Relaxed structures: In2SeS

The amount of Cl in In2SeS was varied, by putting it in place of one Se atom in cells of 28 and 16 atoms. In each cell the atoms and the lattice relaxed.

Cl substituting for Se in In2SeS (R3m), 14.3% Cl, relaxed in PBE+D3(BJ) (Quantum ESPRESSO):
{"group": "R3", "cell": {"a": 10.49, "c": 24.434}, "sites": [["Cl", "3a", 0, 0, 0.336], ["In", "3a", 0, 0, 0.7124], ["In", "3a", 0, 0, 0.8272], ["In", "9b", 0.0469, 0.2385, 0.4992], ["In", "9b", 0.0498, 0.2532, 0.3844], ["In", "9b", 0.1435, 0.7146, 0.7138], ["In", "9b", 0.144, 0.7158, 0.8284], ["S", "3a", 0, 0, 0.544], ["S", "9b", 0.0485, 0.2353, 0.2094], ["S", "9b", 0.1429, 0.7118, 0.542], ["Se", "9b", 0.0492, 0.2398, 0.9921], ["Se", "9b", 0.1412, 0.7163, 0.3254]]}

Cl substituting for Se in In2SeS (R3m), 25% Cl, relaxed in PBE+D3(BJ) (Quantum ESPRESSO):
{"group": "R3m", "cell": {"a": 7.883, "c": 24.64}, "sites": [["Cl", "3a", 0, 0, 0.3893], ["In", "3a", 0, 0, 0.8854], ["In", "3a", 0, 0, 0.9988], ["In", "9b", 0.1692, 0.3384, 0.2176], ["In", "9b", 0.1708, 0.3417, 0.3314], ["S", "3a", 0, 0, 0.1736], ["S", "9b", 0.1688, 0.3376, 0.5042], ["Se", "9b", 0.1671, 0.3341, 0.7208]]}
